Relaxed structures: Zr6AlAs2

The outermost plane of Zr on both faces of a (10-10) film of Zr6AlAs2 was replaced by Sc, Ti or Hf. The film has 18 atoms in its cell. They relaxed, at the in-plane lattice that an earlier step gave it.

A (10-10) film of Zr6AlAs2, about 13 Å thick (on the ordered crystal's own axes), relaxed in PBEsol:
18
Lattice="3.8339 0 0 0 7.3191 0 0 0 24.5604" pbc="T T F"
Zr 0 5.351 6.804
As 1.917 0.035 7.159
Zr 1.917 2.719 7.327
Al 0 3.56 9.028
Zr 0 0.646 9.157
Zr 1.917 5.458 9.155
Zr 1.917 2.721 10.731
As 1.917 7.305 11.232
Zr 0 5.139 11.732
Zr 0 1.48 12.828
As 1.917 3.646 13.328
Zr 1.917 6.381 13.829
Zr 1.917 1.798 15.405
Zr 0 4.306 15.404
Al 0 7.22 15.532
Zr 1.917 6.379 17.234
As 1.917 3.695 17.401
Zr 0 1.692 17.757

A (10-10) film of Zr6AlAs2, about 13 Å thick (on the ordered crystal's own axes), relaxed in r2SCAN:
18
Lattice="3.8339 0 0 0 7.3191 0 0 0 24.5604" pbc="T T F"
Zr 0 5.343 6.687
As 1.917 0.03 7.074
Zr 1.917 2.72 7.221
Al 0 3.559 8.953
Zr 0 0.647 9.107
Zr 1.917 5.465 9.109
Zr 1.917 2.734 10.697
As 1.917 7.303 11.222
Zr 0 5.136 11.715
Zr 0 1.476 12.846
As 1.917 3.643 13.339
Zr 1.917 6.394 13.864
Zr 1.917 1.806 15.451
Zr 0 4.306 15.453
Al 0 7.219 15.608
Zr 1.917 6.379 17.34
As 1.917 3.69 17.487
Zr 0 1.683 17.873

A (10-10) film of Zr6AlAs2, about 13 Å thick (on the ordered crystal's own axes), with Sc for the outermost Zr, relaxed in PBEsol:
18
Lattice="3.8339 0 0 0 7.3191 0 0 0 23.954" pbc="T T F"
Sc 0 5.482 6.451
As 1.917 0.061 6.88
Zr 1.917 2.69 7.079
Al 0 3.542 8.756
Zr 1.917 5.437 8.823
Zr 0 0.625 8.872
Zr 1.917 2.703 10.431
As 1.917 7.279 10.927
Zr 0 5.118 11.421
Zr 0 1.458 12.533
As 1.917 3.619 13.027
Zr 1.917 6.362 13.523
Zr 1.917 1.778 15.131
Zr 0 4.285 15.082
Al 0 7.202 15.198
Zr 1.917 6.349 16.875
As 1.917 3.72 17.074
Sc 0 1.823 17.503

A (10-10) film of Zr6AlAs2, about 13 Å thick (on the ordered crystal's own axes), with Sc for the outermost Zr, relaxed in r2SCAN:
18
Lattice="3.8339 0 0 0 7.3191 0 0 0 23.954" pbc="T T F"
Sc 0 5.48 6.345
As 1.917 0.057 6.785
Zr 1.917 2.692 6.99
Al 0 3.535 8.696
Zr 0 0.627 8.814
Zr 1.917 5.442 8.773
Zr 1.917 2.714 10.403
As 1.917 7.277 10.911
Zr 0 5.113 11.404
Zr 0 1.453 12.55
As 1.917 3.617 13.043
Zr 1.917 6.374 13.551
Zr 0 4.286 15.14
Zr 1.917 1.782 15.181
Al 0 7.195 15.258
Zr 1.917 6.351 16.964
As 1.917 3.716 17.169
Sc 0 1.82 17.609

A (10-10) film of Zr6AlAs2, about 13 Å thick (on the ordered crystal's own axes), with Ti for the outermost Zr, spin-polarized, relaxed in PBEsol:
18
Lattice="3.8339 0 0 0 7.3191 0 0 0 23.954" pbc="T T F"
Ti 0 5.445 6.688
As 1.917 0.011 6.852
Zr 1.917 2.716 7.048
Al 0 3.54 8.744
Zr 1.917 5.439 8.835
Zr 0 0.64 8.852
Zr 1.917 2.716 10.441
As 1.917 7.297 10.913
Zr 0 5.132 11.426
Zr 0 1.473 12.528
As 1.917 3.637 13.041
Zr 1.917 6.376 13.513
Zr 1.917 1.779 15.119
Zr 0 4.3 15.102
Al 0 7.2 15.21
Zr 1.917 6.375 16.906
As 1.917 3.671 17.102
Ti 0 1.785 17.266

A (10-10) film of Zr6AlAs2, about 13 Å thick (on the ordered crystal's own axes), with Ti for the outermost Zr, spin-polarized, relaxed in r2SCAN:
18
Lattice="3.8339 0 0 0 7.3191 0 0 0 23.954" pbc="T T F"
Ti 0 5.419 6.552
As 1.917 0.019 6.768
Zr 1.917 2.719 6.952
Al 0 3.53 8.69
Zr 0 0.644 8.804
Zr 1.917 5.448 8.76
Zr 1.917 2.733 10.42
As 1.917 7.293 10.886
Zr 0 5.131 11.408
Zr 0 1.471 12.546
As 1.917 3.634 13.068
Zr 1.917 6.392 13.534
Zr 0 4.303 15.15
Zr 1.917 1.789 15.194
Al 0 7.19 15.264
Zr 1.917 6.378 17.002
As 1.917 3.678 17.186
Ti 0 1.76 17.402

A (10-10) film of Zr6AlAs2, about 13 Å thick (on the ordered crystal's own axes), with Hf for the outermost Zr, relaxed in PBEsol:
18
Lattice="3.8339 0 0 0 7.3191 0 0 0 23.954" pbc="T T F"
Hf 0 5.354 6.552
As 1.917 0.043 6.838
Zr 1.917 2.738 7.009
Al 0 3.548 8.729
Zr 0 0.641 8.849
Zr 1.917 5.455 8.855
Zr 1.917 2.717 10.429
As 1.917 7.303 10.93
Zr 0 5.136 11.429
Zr 0 1.477 12.525
As 1.917 3.644 13.024
Zr 1.917 6.377 13.525
Zr 1.917 1.795 15.099
Zr 0 4.301 15.105
Al 0 7.207 15.225
Zr 1.917 6.398 16.945
As 1.917 3.703 17.116
Hf 0 1.695 17.402

A (10-10) film of Zr6AlAs2, about 13 Å thick (on the ordered crystal's own axes), with Hf for the outermost Zr, relaxed in r2SCAN:
18
Lattice="3.8339 0 0 0 7.3191 0 0 0 23.954" pbc="T T F"
Hf 0 5.347 6.445
As 1.917 0.034 6.747
Zr 1.917 2.74 6.902
Al 0 3.549 8.652
Zr 0 0.643 8.795
Zr 1.917 5.463 8.813
Zr 1.917 2.729 10.394
As 1.917 7.3 10.92
Zr 0 5.131 11.413
Zr 0 1.471 12.541
As 1.917 3.641 13.034
Zr 1.917 6.389 13.56
Zr 1.917 1.804 15.141
Zr 0 4.302 15.159
Al 0 7.209 15.302
Zr 1.917 6.4 17.052
As 1.917 3.693 17.207
Hf 0 1.687 17.509
